Relaxed structures: Ba2LaCoO6

Biaxial strain was applied to Ba2LaCoO6 in the (001) plane. Positive strain is tensile. The atoms and the rest of the lattice relaxed, so that the only stress is the imposed one.

Ba2LaCoO6 (Fm-3m), spin-polarized, relaxed in PBEsol (GPAW):
{"group": "Fm-3m", "cell": {"a": 8.33}, "sites": [["Ba", "8c", 0.25, 0.25, 0.25], ["Co", "4b", 0, 0, 0.5], ["La", "4a", 0, 0, 0], ["O", "24e", 0, 0, 0.2768]]}

Ba2LaCoO6 (Fm-3m), spin-polarized, relaxed in GAM (VASP):
{"group": "Fm-3m", "cell": {"a": 8.515}, "sites": [["Ba", "8c", 0.25, 0.25, 0.25], ["Co", "4b", 0, 0, 0.5], ["La", "4a", 0, 0, 0], ["O", "24e", 0, 0, 0.275]]}

Ba2LaCoO6 (Fm-3m), -1% biaxial strain in the (001) plane, spin-polarized, relaxed in r2SCAN (VASP):
{"group": "I4/mmm", "cell": {"a": 5.857, "c": 8.413}, "sites": [["Ba", "4d", 0, 0.5, 0.25], ["Co", "2b", 0, 0, 0.5], ["La", "2a", 0, 0, 0], ["O", "4e", 0, 0, 0.2778], ["O", "8h", 0.2229, 0.2229, 0.5]]}

Ba2LaCoO6 (Fm-3m), -1% biaxial strain in the (001) plane, spin-polarized, relaxed in PBEsol (GPAW):
{"group": "I4/mmm", "cell": {"a": 5.832, "c": 8.378}, "sites": [["Ba", "4d", 0, 0.5, 0.25], ["Co", "2b", 0, 0, 0.5], ["La", "2a", 0, 0, 0], ["O", "4e", 0, 0, 0.2768], ["O", "8h", 0.2235, 0.2235, 0.5]]}

Ba2LaCoO6 (Fm-3m), -1% biaxial strain in the (001) plane, spin-polarized, relaxed in GAM (VASP):
{"group": "I4/mmm", "cell": {"a": 5.959, "c": 8.582}, "sites": [["Ba", "4d", 0, 0.5, 0.25], ["Co", "2b", 0, 0, 0.5], ["La", "2a", 0, 0, 0], ["O", "4e", 0, 0, 0.2736], ["O", "8h", 0.2245, 0.2245, 0.5]]}

Ba2LaCoO6 (Fm-3m), +1% biaxial strain in the (001) plane, spin-polarized, relaxed in r2SCAN (VASP):
{"group": "I4/mmm", "cell": {"a": 5.975, "c": 8.321}, "sites": [["Ba", "4d", 0, 0.5, 0.25], ["Co", "2b", 0, 0, 0.5], ["La", "2a", 0, 0, 0], ["O", "4e", 0, 0, 0.2772], ["O", "8h", 0.2222, 0.2222, 0.5]]}

Ba2LaCoO6 (Fm-3m), +1% biaxial strain in the (001) plane, spin-polarized, relaxed in PBEsol (GPAW):
{"group": "I4/mmm", "cell": {"a": 5.949, "c": 8.283}, "sites": [["Ba", "4d", 0, 0.5, 0.25], ["Co", "2b", 0, 0, 0.5], ["La", "2a", 0, 0, 0], ["O", "4e", 0, 0, 0.2766], ["O", "8h", 0.223, 0.223, 0.5]]}

Ba2LaCoO6 (Fm-3m), +2% biaxial strain in the (001) plane, spin-polarized, relaxed in PBEsol (GPAW):
{"group": "I4/mmm", "cell": {"a": 6.008, "c": 8.24}, "sites": [["Ba", "4d", 0, 0.5, 0.25], ["Co", "2b", 0, 0, 0.5], ["La", "2a", 0, 0, 0], ["O", "4e", 0, 0, 0.2773], ["O", "8h", 0.2232, 0.2232, 0.5]]}

Ba2LaCoO6 (Fm-3m), +2% biaxial strain in the (001) plane, spin-polarized, relaxed in GAM (VASP) (doubtful: this method may have relaxed the cell to another structure than the given one):
{"group": "I4/mmm", "cell": {"a": 6.14, "c": 8.362}, "sites": [["Ba", "4d", 0, 0.5, 0.25], ["Co", "2b", 0, 0, 0.5], ["La", "2a", 0, 0, 0], ["O", "4e", 0, 0, 0.2869], ["O", "8h", 0.2323, 0.2323, 0.5]]}

Ba2LaCoO6 (Fm-3m), +2% biaxial strain in the (001) plane, other dimensions held, spin-polarized, relaxed in PBEsol (GPAW):
{"group": "I4/mmm", "cell": {"a": 6.008, "c": 8.33}, "sites": [["Ba", "4d", 0, 0.5, 0.25], ["Co", "2b", 0, 0, 0.5], ["La", "2a", 0, 0, 0], ["O", "4e", 0, 0, 0.2773], ["O", "8h", 0.223, 0.223, 0.5]]}

Ba2LaCoO6 (Fm-3m), +2% biaxial strain in the (001) plane, other dimensions held, spin-polarized, relaxed in GAM (VASP) (doubtful: this method may have relaxed the cell to another structure than the given one):
{"group": "I4/mmm", "cell": {"a": 6.14, "c": 8.513}, "sites": [["Ba", "4d", 0, 0.5, 0.25], ["Co", "2b", 0, 0, 0.5], ["La", "2a", 0, 0, 0], ["O", "4e", 0, 0, 0.2873], ["O", "8h", 0.2318, 0.2318, 0.5]]}
